Relaxed structures: Zr3Ag4Ge2

One point defect at a time was put into Zr3Ag4Ge2: Ge vacancy; Ag vacancy (9-fold site). The perfect cell has 27 atoms. Its lattice was held, and the atoms relaxed.

Zr3Ag4Ge2 (P31m), relaxed in PBE (VASP):
{"group": "P31m", "cell": {"a": 6.943, "c": 4.066}, "sites": [["Ag", "1a", 0, 0, 0.4999], ["Ag", "3c", 0, 0.2582, 0], ["Ge", "2b", "1/3", "2/3", 0.9999], ["Zr", "3c", 0, 0.581, 0.5001]]}

A neutral Ge vacancy in Zr3Ag4Ge2 (P31m), 27-atom cell, relaxed in PBE (VASP):
{"group": "R3", "cell": {"a": 12.025, "c": 12.199}, "sites": [["Ag", "9b", 0.0049, 0.3473, 0.8331], ["Ag", "9b", 0.1704, 0.4158, 0.6582], ["Ag", "9b", 0.1711, 0.4168, 0.3427], ["Ag", "9b", 0.1882, 0.4594, 0.0004], ["Ge", "3a", 0, 0, 0.6664], ["Ge", "3a", 0, 0, 0.9986], ["Ge", "9b", 0.0106, 0.6708, 0.9994], ["Zr", "9b", 0.0486, 0.854, 0.1589], ["Zr", "9b", 0.0528, 0.8557, 0.5083], ["Zr", "9b", 0.0605, 0.8614, 0.8329]]}

A neutral Ag vacancy (9-fold site) in Zr3Ag4Ge2 (P31m), 27-atom cell, relaxed in PBE (VASP):
{"group": "R3m", "cell": {"a": 12.025, "c": 12.199}, "sites": [["Ag", "3a", 0, 0, 0.4839], ["Ag", "3a", 0, 0, 0.8512], ["Ag", "9b", 0.1598, 0.0799, 0.2979], ["Ag", "9b", 0.1615, 0.0807, 0.0348], ["Ag", "9b", 0.1637, 0.0819, 0.6677], ["Ge", "18c", 0.0014, 0.334, 0.6663], ["Zr", "9b", 0.0391, 0.5196, 0.8296], ["Zr", "9b", 0.0501, 0.525, 0.1665], ["Zr", "9b", 0.065, 0.5325, 0.5037]]}
